Relaxed structures: NbPdZn2

Films of NbPdZn2 with (110) faces were cut to different thicknesses. Each has the bulk's composition, and bare surfaces. Indices refer to the conventional cell of the ordered crystal (P4/mmm). The in-plane lattice was held at the bulk's, and all atoms relaxed.

NbPdZn2 (P4/mmm), relaxed in PBEsol:
{"group": "P4/mmm", "cell": {"a": 2.87, "c": 7.11}, "sites": [["Nb", "1a", 0, 0, 0], ["Pd", "1b", 0, 0, 0.5], ["Zn", "2h", 0.5, 0.5, 0.2689]]}

The (110) surface of NbPdZn2 (P4/mmm), 4.1 Å film, relaxed in r2SCAN:
8
Lattice="6.9276 0 0 0 4.1488 0 0 0 15.0298" pbc="T T F"
Zn 1.932 0 6.461
Zn 4.995 0 6.461
Pd 3.464 2.074 6.463
Nb 0 2.074 6.63
Nb 0 0 8.4
Pd 3.464 0 8.567
Zn 1.932 2.074 8.568
Zn 4.995 2.074 8.568

The (110) surface of NbPdZn2 (P4/mmm), 4.1 Å film, relaxed in PBEsol:
8
Lattice="7.1097 0 0 0 4.0592 0 0 0 15.0298" pbc="T T F"
Zn 1.957 0 6.485
Zn 5.153 0 6.485
Pd 3.555 2.03 6.496
Nb 0 2.03 6.631
Nb 0 0 8.399
Pd 3.555 0 8.534
Zn 1.957 2.03 8.545
Zn 5.153 2.03 8.545

The (110) surface of NbPdZn2 (P4/mmm), 6.1 Å film, relaxed in r2SCAN:
12
Lattice="6.9276 0 0 0 4.1488 0 0 0 17.0595" pbc="T T F"
Zn 1.91 0 6.378
Zn 5.017 0 6.378
Pd 3.464 2.074 6.412
Nb 0 2.074 6.763
Nb 0 0 8.53
Pd 3.464 0 8.53
Zn 2.012 2.074 8.53
Zn 4.916 2.074 8.53
Nb 0 2.074 10.296
Pd 3.464 2.074 10.647
Zn 1.91 0 10.681
Zn 5.017 0 10.681

The (110) surface of NbPdZn2 (P4/mmm), 6.1 Å film, relaxed in PBEsol:
12
Lattice="7.1097 0 0 0 4.0592 0 0 0 17.0595" pbc="T T F"
Zn 1.937 0 6.444
Zn 5.173 0 6.444
Pd 3.555 2.03 6.481
Nb 0 2.03 6.733
Nb 0 0 8.53
Pd 3.555 0 8.53
Zn 2.009 2.03 8.53
Zn 5.1 2.03 8.53
Nb 0 2.03 10.327
Zn 1.937 0 10.615
Zn 5.173 0 10.615
Pd 3.555 2.03 10.579

The (110) surface of NbPdZn2 (P4/mmm), 8.1 Å film, relaxed in r2SCAN:
16
Lattice="6.9276 0 0 0 4.1488 0 0 0 19.0893" pbc="T T F"
Zn 1.92 0 6.377
Zn 5.008 0 6.377
Pd 3.464 2.074 6.453
Nb 0 2.074 6.594
Nb 0 0 8.433
Pd 3.464 0 8.51
Zn 1.898 2.074 8.52
Zn 5.029 2.074 8.52
Zn 1.898 0 10.569
Zn 5.029 0 10.569
Pd 3.464 2.074 10.579
Nb 0 2.074 10.657
Nb 0 0 12.495
Pd 3.464 0 12.636
Zn 1.92 2.074 12.712
Zn 5.008 2.074 12.712

The (110) surface of NbPdZn2 (P4/mmm), 8.1 Å film, relaxed in PBEsol:
16
Lattice="7.1097 0 0 0 4.0592 0 0 0 19.0893" pbc="T T F"
Zn 1.949 0 6.45
Zn 5.161 0 6.45
Pd 3.555 2.03 6.51
Nb 0 2.03 6.632
Nb 0 0 8.47
Pd 3.555 0 8.536
Zn 1.932 2.03 8.527
Zn 5.177 2.03 8.527
Zn 1.932 0 10.562
Zn 5.177 0 10.562
Nb 0 2.03 10.619
Pd 3.555 2.03 10.553
Nb 0 0 12.457
Pd 3.555 0 12.58
Zn 1.949 2.03 12.64
Zn 5.161 2.03 12.64
